Relaxed structures from a DFT study of Ta on Ga's site in GaAs (F-43m)

They can include metastable forms and reference structures, such as a clean host or a free molecule. Learned potentials proposed many of the starting structures, and made any amorphous part.

A periodic cell (As27Ga26Ta, charge +2), relaxed in r2SCAN:
54
Lattice="-8.502 0 8.502 0 8.502 8.502 -8.502 8.502 0" pbc="T T T"
Ga -5.616 5.628 0.048
Ga -2.869 2.873 0.064
Ga -5.667 2.851 2.84
Ga -2.844 5.67 2.844
Ga -2.878 0.067 2.879
Ga -0.056 2.874 2.867
Ga -8.46 5.626 2.887
Ga -5.631 8.473 2.87
As -4.248 4.252 4.253
As -7.085 7.092 4.267
As -9.912 9.918 4.273
Ga -5.623 0.067 5.622
Ga -8.448 2.87 5.637
Ga -0.047 5.629 5.615
Ga -2.87 8.47 5.633
Ga -2.833 2.848 5.664
Ga -11.326 5.685 5.68
Ga -5.66 5.668 5.656
Ga -8.499 8.502 5.685
Ga -5.684 11.336 5.683
As -7.087 4.275 7.085
As -9.914 7.09 7.089
As -4.271 7.092 7.084
As -12.728 9.918 7.087
As -7.087 9.921 7.088
As -9.911 12.741 7.089
Ga -5.631 2.875 8.437
Ga -2.885 5.627 8.448
Ga -8.502 5.685 8.502
Ga -11.319 8.502 8.503
Ga -5.685 8.503 8.501
Ga -8.501 11.322 8.503
Ta -8.489 16.92 8.513
As -9.917 4.276 9.92
As -12.734 7.093 9.92
As -7.089 7.091 9.915
As -15.596 9.943 9.9
As -9.916 9.921 9.917
As -4.275 9.92 9.919
As -12.764 12.745 9.931
As -7.09 12.743 9.916
As -9.988 15.545 9.974
Ga -5.679 5.684 11.322
Ga -8.504 8.503 11.319
Ga -11.323 11.335 11.319
As -9.918 7.093 12.736
As -7.089 9.919 12.733
As -15.571 12.746 12.742
As -12.751 9.959 12.756
As -9.938 12.742 12.768
As -12.753 15.578 12.753
As -15.525 15.546 15.524
As -9.893 9.919 15.624
As -12.739 12.742 15.572

A periodic cell (As27Ga26Ta, atomic moments summing to 1.3 μB), relaxed in r2SCAN:
54
Lattice="-8.502 0 8.502 0 8.502 8.502 -8.502 8.502 0" pbc="T T T"
Ga -2.847 2.853 0.008
Ga -5.644 5.645 0.012
Ga -2.847 0.008 2.849
Ga -5.665 2.833 2.837
Ga -0.005 2.855 2.849
Ga -2.834 5.672 2.837
Ga -8.492 5.646 2.857
As -4.249 4.251 4.252
As -7.08 7.089 4.253
As -9.917 9.922 4.252
Ga -0.01 5.649 5.648
Ga -5.653 0.008 5.654
Ga -2.834 2.833 5.666
Ga -8.498 2.854 5.653
Ga -11.334 5.675 5.67
Ga -5.667 5.671 5.665
Ga -8.502 8.504 5.665
Ga -5.674 11.34 5.674
As -7.083 4.26 7.081
As -9.916 7.089 7.087
As -4.254 7.089 7.08
As -12.75 9.922 7.085
As -7.085 9.918 7.086
As -9.919 12.746 7.084
Ga -5.654 2.854 8.493
Ga -2.856 5.648 8.489
Ga -8.502 5.671 8.502
Ga -11.337 8.504 8.501
Ga -5.666 8.504 8.503
Ga -8.501 11.334 8.502
Ta -8.498 16.963 8.506
As -9.92 4.26 9.923
As -12.748 7.089 9.925
As -7.087 7.09 9.918
As -9.918 9.918 9.919
As -4.251 9.922 9.92
As -15.556 9.962 9.948
As -7.082 12.745 9.922
As -12.757 12.753 9.923
As -9.968 15.53 9.966
Ga -5.671 5.675 11.333
Ga -8.502 8.505 11.339
Ga -11.332 11.34 11.329
Ga -14.151 8.511 11.354
As -9.922 7.09 12.753
As -12.753 9.944 12.753
As -7.084 9.922 12.754
As -15.581 12.753 12.751
As -9.925 12.752 12.756
As -12.752 15.589 12.753
Ga -11.355 8.512 14.152
As -15.536 15.531 15.542
As -9.947 9.959 15.561
As -12.747 12.751 15.582

A periodic cell (As27Ga26Ta, charge -2, atomic moments summing to 1.3 μB), relaxed in r2SCAN:
54
Lattice="-8.502 0 8.502 0 8.502 8.502 -8.502 8.502 0" pbc="T T T"
As -4.257 4.284 4.23
As -7.073 7.146 4.193
As -9.922 9.936 4.228
Ga -8.46 2.968 5.611
Ga -5.671 5.728 5.636
Ga -8.483 8.523 5.647
Ga -2.833 2.859 5.654
Ga -2.037 7.793 6.443
As -7.047 4.303 7.077
As -4.264 7.032 7.132
As -9.918 7.11 7.07
As -12.76 9.936 7.07
As -7.056 9.943 7.064
As -9.918 12.781 7.07
Ga -14.216 5.768 8.446
Ga -5.707 2.81 8.517
Ga -11.376 2.97 8.524
Ga -8.49 5.702 8.496
Ga -11.34 8.521 8.507
Ga -5.649 8.516 8.49
Ga -8.504 11.353 8.485
Ga -11.417 14.082 8.582
As -15.655 9.85 9.839
As -9.97 15.62 9.82
As -9.91 4.304 9.939
As -12.795 7.146 9.919
As -7.056 7.103 9.927
As -9.923 9.943 9.933
As -4.251 9.968 9.907
As -7.109 12.825 9.883
As -12.767 12.644 9.98
Ga -8.473 2.813 11.283
Ga -11.352 5.727 11.317
Ga -8.494 8.514 11.336
Ga -2.833 8.503 11.304
Ga -5.69 11.389 11.298
Ga -14.157 14.131 11.329
Ga -8.548 14.271 11.276
Ga -14.11 8.686 11.385
Ga -11.389 11.238 11.461
As -9.848 7.027 12.721
As -7.078 9.966 12.737
As -15.506 12.644 12.721
As -9.924 12.815 12.683
As -12.763 15.616 12.729
As -12.541 9.699 12.95
Ga -14.03 11.237 14.1
Ga -16.904 14.08 14.074
Ga -5.684 8.503 14.158
Ga -11.34 14.182 14.151
As -10.175 10.283 15.312
As -15.67 15.62 15.524
As -12.809 12.817 15.568
Ta -8.791 8.679 16.699

A periodic cell (As27Ga26Ta, charge -4), relaxed in r2SCAN:
54
Lattice="-8.502 0 8.502 0 8.502 8.502 -8.502 8.502 0" pbc="T T T"
Ga -2.287 2.279 0.499
As -7.146 7.174 4.116
As -4.292 4.315 4.194
As -9.935 9.967 4.202
Ga -2.853 2.886 5.633
Ga -5.736 5.768 5.567
Ga -8.516 8.532 5.633
Ga -7.989 2.272 6.202
Ga -2.238 7.944 6.247
As -7.019 4.341 7.067
As -4.315 7.009 7.106
As -9.934 7.085 7.053
As -7.067 9.945 7.058
As -12.783 9.965 7.056
As -9.929 12.812 7.059
Ga -8.496 5.691 8.489
Ga -11.351 8.532 8.476
Ga -5.673 8.505 8.495
Ga -8.511 11.361 8.477
Ga -5.664 2.917 8.567
Ga -11.359 14.182 8.593
As -15.782 9.993 9.707
As -12.87 7.175 9.844
As -7.144 12.875 9.847
As -9.916 15.777 9.75
As -7.051 7.06 9.934
As -9.926 9.942 9.925
As -9.92 4.346 9.969
As -4.322 9.899 10.001
As -12.679 12.705 10.007
Ga -14.263 8.748 11.229
Ga -8.423 2.917 11.322
Ga -11.419 5.77 11.255
Ga -8.487 8.501 11.316
Ga -5.736 11.423 11.257
Ga -8.681 14.246 11.259
Ga -11.364 16.928 11.343
Ga -14.116 14.139 11.373
Ga -11.299 11.311 11.517
As -9.875 7.004 12.675
As -6.982 9.892 12.672
As -12.683 9.751 12.805
As -15.481 12.702 12.809
As -9.713 12.656 12.844
As -12.664 15.492 12.823
Ga -16.892 14.178 14.134
Ga -14.141 16.923 14.132
Ga -13.973 11.31 14.189
Ga -11.285 13.966 14.205
As -10.529 10.501 14.959
As -15.739 15.778 15.58
As -12.647 12.657 15.778
Ta -9.121 9.115 16.375
Ga -14.232 14.245 16.814

A periodic cell (As27Ga26Ta, charge -3, atomic moments summing to 0.6 μB), relaxed in r2SCAN:
54
Lattice="-8.502 0 8.502 0 8.502 8.502 -8.502 8.502 0" pbc="T T T"
Ga -2.595 2.53 0.31
As -7.127 7.158 4.139
As -4.273 4.301 4.214
As -9.921 9.954 4.23
Ga -5.708 5.756 5.583
Ga -8.501 8.515 5.648
Ga -2.831 2.883 5.654
Ga -8.181 2.553 5.871
Ga -2.232 7.966 6.253
As -7.004 4.316 7.075
As -4.296 7.012 7.123
As -9.911 7.069 7.077
As -7.064 9.92 7.081
As -12.753 9.952 7.07
As -9.912 12.812 7.077
Ga -8.487 5.662 8.503
Ga -11.338 8.511 8.492
Ga -5.672 8.484 8.518
Ga -8.506 11.35 8.485
Ga -14.159 11.379 8.554
Ga -11.346 14.178 8.601
As -15.776 9.964 9.712
As -9.901 15.799 9.732
As -7.04 7.031 9.949
As -12.849 7.157 9.864
As -9.906 9.918 9.929
As -7.13 12.851 9.86
As -9.914 4.315 9.983
As -4.327 9.877 10.036
As -12.677 12.689 10.004
Ga -14.257 8.713 11.236
Ga -8.63 14.269 11.232
Ga -11.404 5.756 11.28
Ga -8.471 8.481 11.322
Ga -16.935 11.381 11.329
Ga -5.715 11.421 11.278
Ga -14.102 14.117 11.389
Ga -11.326 16.933 11.357
Ga -11.311 11.265 11.49
As -9.86 7.004 12.696
As -6.949 9.871 12.668
As -12.68 9.724 12.809
As -15.484 12.687 12.814
As -9.734 12.669 12.794
As -12.656 15.49 12.835
Ga -16.883 14.174 14.149
Ga -13.999 11.263 14.18
Ga -11.262 13.977 14.229
Ga -14.129 16.929 14.172
As -10.522 10.535 14.951
As -15.755 15.796 15.599
As -12.687 12.659 15.76
Ta -9.111 9.178 16.377
Ga -14.253 14.26 16.863

A periodic cell (As27Ga26Ta, charge -1, atomic moments summing to 0.7 μB), relaxed in r2SCAN:
54
Lattice="-8.502 0 8.502 0 8.502 8.502 -8.502 8.502 0" pbc="T T T"
Ga -0.009 2.872 2.863
As -7.084 7.089 4.24
As -9.926 9.917 4.228
As -4.253 4.251 4.25
Ga -2.851 2.804 5.652
Ga -5.667 5.683 5.664
Ga -8.506 8.512 5.651
Ga -8.517 14.15 5.678
As -7.085 4.269 7.076
As -9.924 7.097 7.078
As -4.243 7.089 7.083
As -12.777 9.916 7.076
As -7.08 9.915 7.081
As -9.933 12.719 7.072
Ta -8.505 0.063 8.499
Ga -11.367 2.866 8.501
Ga -5.645 2.865 8.494
Ga -8.506 5.681 8.498
Ga -11.352 8.511 8.494
Ga -5.655 8.509 8.507
Ga -8.502 11.33 8.502
Ga -11.326 14.149 8.495
Ga -5.683 14.147 8.501
As -9.927 4.27 9.92
As -12.766 7.089 9.914
As -7.086 7.095 9.921
As -9.925 9.915 9.922
As -4.229 9.915 9.925
As -7.07 12.718 9.932
As -12.753 12.775 9.921
As -9.873 15.541 9.87
As -15.552 10.003 9.963
Ga -11.344 5.683 11.334
Ga -5.658 5.689 11.347
Ga -14.163 8.521 11.341
Ga -5.653 11.302 11.35
Ga -11.336 11.351 11.329
Ga -8.494 14.149 11.32
Ga -11.297 16.933 11.297
Ga -8.501 8.511 11.351
As -12.759 9.944 12.747
As -9.928 12.782 12.739
As -12.756 15.63 12.749
As -9.925 7.088 12.76
As -7.08 9.916 12.775
As -15.585 12.78 12.76
Ga -8.503 11.373 14.132
Ga -11.354 8.523 14.154
Ga -14.176 11.351 14.171
Ga -11.351 14.191 14.151
Ga -14.209 16.932 14.207
As -9.964 10.004 15.532
As -12.758 12.777 15.577
As -15.637 15.54 15.631

A periodic cell (As27Ga26Ta, charge -1, atomic moments summing to 1.8 μB), relaxed in r2SCAN:
54
Lattice="-8.502 0 8.502 0 8.502 8.502 -8.502 8.502 0" pbc="T T T"
As -7.079 7.082 4.247
As -9.918 9.92 4.249
As -4.25 4.248 4.252
Ga -2.855 8.489 5.645
Ga -5.671 5.667 5.673
Ga -8.496 8.502 5.661
Ga -11.335 11.331 5.671
As -7.083 4.242 7.085
As -9.918 7.088 7.086
As -4.244 7.076 7.087
As -12.758 9.92 7.085
As -7.08 9.921 7.085
As -9.919 12.754 7.083
Ta -8.532 0.076 8.474
Ga -8.503 5.663 8.501
Ga -11.345 8.502 8.507
Ga -5.659 8.502 8.498
Ga -14.161 11.338 8.521
Ga -8.498 11.344 8.505
Ga -11.327 14.166 8.52
As -9.917 4.242 9.922
As -12.759 7.082 9.925
As -7.085 7.086 9.918
As -9.92 9.921 9.922
As -4.243 9.918 9.921
As -12.753 12.752 9.923
As -7.078 12.757 9.928
As -9.903 15.571 9.924
As -15.535 9.926 9.973
Ga -11.332 5.667 11.332
Ga -8.506 8.502 11.343
Ga -16.984 11.339 11.348
Ga -11.339 11.338 11.348
Ga -5.667 11.328 11.335
Ga -14.167 14.166 11.338
Ga -8.509 14.165 11.341
Ga -11.325 16.985 11.331
Ga -14.147 8.507 11.361
As -9.917 7.075 12.759
As -12.746 9.924 12.759
As -7.083 9.918 12.758
As -15.579 12.751 12.754
As -9.927 12.76 12.753
As -12.752 15.595 12.754
Ga -8.514 11.355 14.145
Ga -14.156 11.337 14.168
Ga -16.984 14.165 14.175
Ga -11.338 14.165 14.169
Ga -14.177 16.985 14.179
As -10.008 9.979 15.493
As -12.752 12.76 15.583
As -15.585 15.572 15.602
Ga -11.358 11.353 16.992
Ga -14.169 14.165 16.997

A periodic cell (As27Ga26Ta, charge +1, atomic moments summing to 0.7 μB), relaxed in r2SCAN:
54
Lattice="-8.502 0 8.502 0 8.502 8.502 -8.502 8.502 0" pbc="T T T"
Ga -2.847 2.858 0.035
Ga -5.606 5.622 0.028
Ga -5.67 2.842 2.842
Ga -2.836 5.673 2.845
Ga -2.869 0.043 2.864
Ga -0.031 2.866 2.86
Ga -8.477 5.645 2.856
Ga -5.644 8.496 2.854
As -4.25 4.252 4.252
As -7.086 7.093 4.252
As -9.914 9.92 4.26
Ga -5.636 0.04 5.641
Ga -8.474 2.864 5.644
Ga -0.027 5.645 5.646
Ga -2.856 8.495 5.649
Ga -2.833 2.841 5.662
Ga -11.326 5.678 5.674
Ga -5.667 5.673 5.656
Ga -8.499 8.504 5.675
Ga -5.674 11.337 5.68
As -7.086 4.269 7.079
As -9.914 7.09 7.087
As -4.267 7.091 7.079
As -12.74 9.925 7.086
As -7.085 9.921 7.088
As -9.921 12.746 7.089
Ga -5.652 2.863 8.468
Ga -2.89 5.63 8.472
Ga -8.502 5.676 8.502
Ga -11.328 8.504 8.5
Ga -5.675 8.505 8.504
Ga -8.502 11.331 8.501
Ta -8.493 16.926 8.508
As -9.918 4.27 9.926
As -12.736 7.091 9.924
As -7.089 7.09 9.917
As -9.917 9.921 9.917
As -4.265 9.926 9.921
As -15.579 9.96 9.915
As -12.771 12.743 9.927
As -7.081 12.745 9.916
As -10.01 15.535 9.952
Ga -5.678 5.678 11.329
Ga -8.504 8.504 11.329
Ga -11.33 11.338 11.321
As -7.089 9.92 12.746
As -9.916 7.093 12.752
As -12.751 9.949 12.753
As -15.577 12.751 12.755
As -9.93 12.75 12.752
As -12.752 15.581 12.754
As -9.921 9.947 15.603
As -12.728 12.737 15.577
As -15.497 15.526 15.556

A periodic cell (As64Ga63Ta, charge +2), relaxed in r2SCAN:
128
Lattice="-11.336 0 11.336 0 11.336 11.336 -11.336 11.336 0" pbc="T T T"
Ga -5.669 5.668 0.021
Ga -8.454 8.459 0.046
Ga -2.877 2.879 0.051
Ga -5.679 2.848 2.847
Ga -8.492 5.662 2.846
Ga -2.847 5.682 2.846
Ga -5.659 8.492 2.845
Ga -2.882 0.053 2.882
Ga -0.048 2.88 2.876
Ga -11.294 8.459 2.883
Ga -8.462 11.3 2.875
As -4.253 4.255 4.253
As -7.083 7.085 4.253
As -9.918 9.923 4.271
As -12.75 12.754 4.274
Ga -5.668 0.019 5.668
Ga -8.49 2.848 5.658
Ga -2.846 2.848 5.677
Ga -11.316 5.667 5.668
Ga -5.669 5.67 5.668
Ga -0.02 5.668 5.668
Ga -14.167 8.508 5.681
Ga -8.491 8.492 5.677
Ga -2.846 8.492 5.658
Ga -11.334 11.336 5.693
Ga -5.669 11.315 5.668
Ga -8.507 14.169 5.678
As -7.084 4.255 7.083
As -9.92 7.091 7.089
As -4.254 7.085 7.082
As -12.754 9.92 7.092
As -7.091 9.919 7.09
As -15.584 12.754 7.087
As -9.917 12.758 7.092
As -12.755 15.584 7.09
Ga -8.455 0.053 8.453
Ga -5.658 2.848 8.488
Ga -11.29 2.878 8.461
Ga -14.166 5.678 8.507
Ga -8.49 5.681 8.489
Ga -2.846 5.662 8.489
Ga -16.992 8.507 8.505
Ga -11.332 8.507 8.506
Ga -5.678 8.491 8.489
Ga -0.046 8.459 8.452
Ga -14.166 11.341 8.506
Ga -8.507 11.334 8.506
Ga -2.875 11.298 8.461
Ga -11.34 14.168 8.506
Ga -5.678 14.169 8.507
Ga -8.506 16.994 8.505
As -9.921 4.276 9.918
As -12.755 7.094 9.917
As -7.089 7.09 9.919
As -15.58 9.92 9.918
As -9.921 9.923 9.92
As -4.274 9.924 9.915
As -18.397 12.754 9.92
As -12.752 12.754 9.92
As -7.093 12.758 9.916
As -15.582 15.583 9.916
As -9.917 15.583 9.917
As -12.751 18.401 9.918
Ga -8.459 2.88 11.284
Ga -11.337 5.696 11.336
Ga -5.667 5.667 11.314
Ga -14.166 8.507 11.34
Ga -8.507 8.507 11.332
Ga -2.883 8.458 11.286
Ga -16.978 11.336 11.338
Ga -11.336 11.338 11.336
Ga -5.695 11.337 11.333
Ga -14.166 14.167 11.332
Ga -8.507 14.167 11.34
Ga -11.336 16.981 11.336
Ta -11.33 22.629 11.341
As -21.258 12.766 12.746
As -12.753 4.276 12.753
As -15.583 7.091 12.753
As -9.918 7.094 12.754
As -18.4 9.924 12.756
As -12.752 9.923 12.751
As -7.093 9.921 12.753
As -15.58 12.758 12.755
As -9.921 12.754 12.752
As -4.276 12.755 12.751
As -18.415 15.594 12.76
As -12.755 15.583 12.754
As -7.091 15.584 12.755
As -15.597 18.413 12.762
As -9.921 18.402 12.753
As -12.792 21.231 12.784
Ga -8.506 5.678 14.164
Ga -11.341 8.507 14.165
Ga -5.681 8.507 14.165
Ga -14.166 11.334 14.165
Ga -8.507 11.341 14.166
Ga -16.994 14.169 14.165
Ga -11.333 14.168 14.165
Ga -14.167 16.994 14.166
As -12.752 7.09 15.583
As -15.582 9.919 15.581
As -9.919 9.921 15.579
As -18.415 12.767 15.593
As -12.756 12.758 15.579
As -7.088 12.753 15.585
As -21.247 15.594 15.593
As -15.589 15.591 15.589
As -9.918 15.583 15.582
As -18.422 18.421 15.586
As -12.764 18.413 15.597
As -15.596 21.246 15.595
Ga -8.506 8.507 16.99
Ga -11.339 11.337 16.977
Ga -14.166 14.169 16.994
Ga -17.005 17.008 17.003
As -12.756 9.924 18.399
As -15.593 12.767 18.415
As -9.923 12.755 18.397
As -18.418 15.591 18.419
As -12.762 15.593 18.416
As -21.245 18.413 18.411
As -15.587 18.421 18.422
As -18.412 21.246 18.412
As -15.592 15.593 21.248
As -18.412 18.413 21.245
As -21.22 21.231 21.219
As -12.743 12.754 21.27

A periodic cell (As64Ga63Ta, charge +1, atomic moments summing to 0.7 μB), relaxed in r2SCAN:
128
Lattice="-11.336 0 11.336 0 11.336 11.336 -11.336 11.336 0" pbc="T T T"
Ga -2.864 2.869 0.024
Ga -5.663 5.663 0.015
Ga -8.449 8.455 0.023
Ga -5.676 2.84 2.846
Ga -8.495 5.661 2.842
Ga -2.839 5.678 2.846
Ga -5.66 8.497 2.842
Ga -2.868 0.033 2.86
Ga -0.024 2.867 2.858
Ga -11.312 8.473 2.855
Ga -8.475 11.319 2.853
As -4.251 4.253 4.253
As -7.083 7.085 4.252
As -9.92 9.924 4.253
As -12.747 12.752 4.257
Ga -5.668 0.009 5.668
Ga -8.499 2.837 5.668
Ga -2.837 2.837 5.668
Ga -11.325 5.668 5.663
Ga -5.668 5.669 5.668
Ga -0.011 5.668 5.672
Ga -14.167 8.505 5.671
Ga -8.499 8.5 5.666
Ga -2.837 8.5 5.668
Ga -11.334 11.335 5.679
Ga -5.668 11.323 5.667
Ga -8.505 14.169 5.67
As -7.085 4.253 7.083
As -9.921 7.091 7.082
As -4.253 7.086 7.084
As -12.752 9.92 7.086
As -7.092 9.919 7.085
As -15.583 12.752 7.083
As -9.917 12.755 7.086
As -12.755 15.582 7.086
Ga -8.47 0.032 8.477
Ga -5.661 2.839 8.491
Ga -11.314 2.865 8.479
Ga -14.168 5.674 8.506
Ga -8.498 5.678 8.49
Ga -2.841 5.662 8.493
Ga -16.991 8.501 8.504
Ga -11.334 8.505 8.503
Ga -5.677 8.497 8.492
Ga -0.025 8.474 8.48
Ga -14.167 11.338 8.502
Ga -8.505 11.335 8.504
Ga -2.86 11.32 8.482
Ga -11.338 14.168 8.503
Ga -5.672 14.172 8.508
Ga -8.499 16.994 8.505
As -9.917 4.27 9.915
As -12.753 7.09 9.918
As -7.089 7.088 9.917
As -15.581 9.92 9.919
As -9.921 9.921 9.919
As -4.269 9.92 9.914
As -18.404 12.758 9.92
As -12.752 12.753 9.918
As -7.09 12.756 9.918
As -15.586 15.583 9.916
As -9.918 15.583 9.918
As -12.757 18.405 9.92
Ga -8.472 2.87 11.312
Ga -11.336 5.682 11.336
Ga -5.672 5.665 11.32
Ga -14.166 8.505 11.338
Ga -8.506 8.505 11.333
Ga -2.884 8.459 11.311
Ga -16.989 11.336 11.337
Ga -11.336 11.337 11.336
Ga -5.683 11.336 11.334
Ga -14.168 14.168 11.332
Ga -8.504 14.168 11.339
Ga -11.336 16.989 11.336
Ta -11.332 22.634 11.339
As -21.239 12.789 12.747
As -12.756 4.27 12.756
As -15.582 7.088 12.755
As -9.919 7.09 12.753
As -18.403 9.918 12.756
As -12.751 9.921 12.752
As -7.091 9.92 12.753
As -15.582 12.756 12.754
As -9.92 12.753 12.753
As -4.269 12.759 12.752
As -18.412 15.599 12.754
As -12.754 15.583 12.754
As -7.086 15.583 12.756
As -15.608 18.403 12.758
As -9.914 18.404 12.752
As -12.81 21.212 12.767
Ga -8.504 5.675 14.166
Ga -11.338 8.505 14.168
Ga -5.68 8.501 14.167
Ga -14.167 11.335 14.167
Ga -8.505 11.338 14.169
Ga -16.999 14.172 14.162
Ga -11.334 14.168 14.168
Ga -14.173 16.995 14.165
As -12.75 7.091 15.59
As -15.58 9.919 15.586
As -9.92 9.92 15.586
As -18.414 12.762 15.588
As -12.754 12.755 15.585
As -7.089 12.752 15.589
As -21.25 15.596 15.592
As -15.589 15.586 15.589
As -9.917 15.582 15.586
As -18.424 18.421 15.59
As -12.76 18.413 15.587
As -15.595 21.249 15.59
Ga -8.506 8.505 17.001
Ga -11.338 11.336 16.992
Ga -14.167 14.169 17.001
Ga -17.004 17.005 17.003
As -12.752 9.925 18.418
As -15.593 12.762 18.418
As -9.925 12.752 18.415
As -18.418 15.585 18.418
As -12.758 15.595 18.416
As -21.249 18.414 18.421
As -15.583 18.42 18.417
As -18.413 21.249 18.419
As -18.398 18.401 21.248
As -21.197 21.208 21.241
As -12.767 12.783 21.266
As -15.595 15.598 21.253

A periodic cell (As64Ga63Ta, charge +2), relaxed in r2SCAN:
128
Lattice="-11.336 0 11.336 0 11.336 11.336 -11.336 11.336 0" pbc="T T T"
Ga -5.662 5.664 0.01
Ga -8.457 8.457 0.042
Ga -2.879 2.878 0.055
Ga -5.683 2.849 2.846
Ga -8.493 5.657 2.844
Ga -2.849 5.684 2.849
Ga -5.657 8.493 2.846
Ga -2.878 0.041 2.877
Ga -0.052 2.879 2.879
Ga -11.295 8.455 2.881
Ga -8.455 11.286 2.881
As -4.254 4.253 4.254
As -7.085 7.084 4.251
As -9.922 9.918 4.273
As -12.76 12.755 4.271
Ga -5.668 0.011 5.667
Ga -8.491 2.848 5.654
Ga -2.845 2.848 5.681
Ga -11.327 5.664 5.675
Ga -5.669 5.67 5.668
Ga -0.01 5.666 5.661
Ga -14.166 8.508 5.681
Ga -8.491 8.494 5.678
Ga -2.847 8.493 5.656
Ga -11.338 11.339 5.687
Ga -5.667 11.328 5.669
Ga -8.506 14.168 5.681
As -7.082 4.253 7.082
As -9.923 7.089 7.085
As -4.252 7.084 7.084
As -12.753 9.922 7.091
As -7.087 9.926 7.085
As -15.585 12.75 7.085
As -9.921 12.754 7.091
As -12.747 15.588 7.085
Ga -8.459 0.041 8.459
Ga -5.653 2.848 8.489
Ga -11.282 2.879 8.457
Ga -14.167 5.683 8.506
Ga -8.488 5.684 8.487
Ga -2.844 5.657 8.491
Ga -16.992 8.508 8.507
Ga -11.334 8.508 8.505
Ga -5.681 8.493 8.488
Ga -0.041 8.456 8.455
Ga -14.166 11.342 8.506
Ga -8.507 11.336 8.506
Ga -2.882 11.283 8.455
Ga -11.34 14.168 8.507
Ga -5.681 14.168 8.507
Ga -8.507 16.994 8.507
As -9.914 4.277 9.916
As -12.752 7.094 9.92
As -7.086 7.088 9.922
As -15.581 9.922 9.919
As -9.92 9.921 9.919
As -4.275 9.915 9.92
As -18.4 12.755 9.911
As -12.75 12.752 9.922
As -7.092 12.754 9.921
As -15.586 15.588 9.924
As -9.921 15.583 9.92
As -12.756 18.403 9.915
Ta -11.338 0.013 11.335
Ga -8.458 2.877 11.284
Ga -11.337 5.689 11.336
Ga -5.674 5.666 11.326
Ga -14.168 8.508 11.338
Ga -8.506 8.508 11.333
Ga -2.879 8.458 11.294
Ga -16.986 11.339 11.334
Ga -11.336 11.335 11.336
Ga -5.688 11.339 11.337
Ga -14.165 14.168 11.332
Ga -8.507 14.169 11.339
Ga -11.337 16.989 11.335
As -15.586 7.089 12.749
As -7.087 15.588 12.748
As -12.757 4.278 12.757
As -9.92 7.094 12.751
As -18.398 9.917 12.751
As -12.752 9.921 12.752
As -7.092 9.922 12.752
As -21.236 12.772 12.774
As -15.581 12.754 12.75
As -9.921 12.753 12.75
As -4.274 12.755 12.761
As -18.421 15.589 12.766
As -12.751 15.584 12.75
As -15.597 18.413 12.764
As -9.917 18.402 12.755
As -12.766 21.24 12.768
Ga -8.506 5.683 14.165
Ga -11.339 8.508 14.166
Ga -5.68 8.508 14.165
Ga -14.166 11.336 14.165
Ga -8.507 11.342 14.166
Ga -16.992 14.168 14.165
Ga -11.333 14.168 14.165
Ga -14.166 16.994 14.164
As -12.75 7.09 15.586
As -15.586 9.926 15.585
As -9.92 9.922 15.58
As -18.416 12.768 15.592
As -12.752 12.754 15.58
As -7.087 12.751 15.586
As -21.24 15.589 15.587
As -15.588 15.591 15.586
As -9.925 15.588 15.586
As -18.419 18.422 15.587
As -12.766 18.411 15.598
As -15.594 21.243 15.594
Ga -8.506 8.507 16.99
Ga -11.335 11.339 16.984
Ga -14.167 14.168 16.99
Ga -17.004 17.006 17.004
As -12.751 9.916 18.398
As -15.59 12.769 18.418
As -9.912 12.754 18.399
As -18.42 15.591 18.42
As -12.769 15.587 18.422
As -21.243 18.412 18.409
As -15.589 18.422 18.419
As -18.414 21.243 18.413
As -12.774 12.773 21.234
As -15.586 15.587 21.241
As -18.41 18.412 21.244
As -21.244 21.242 21.242
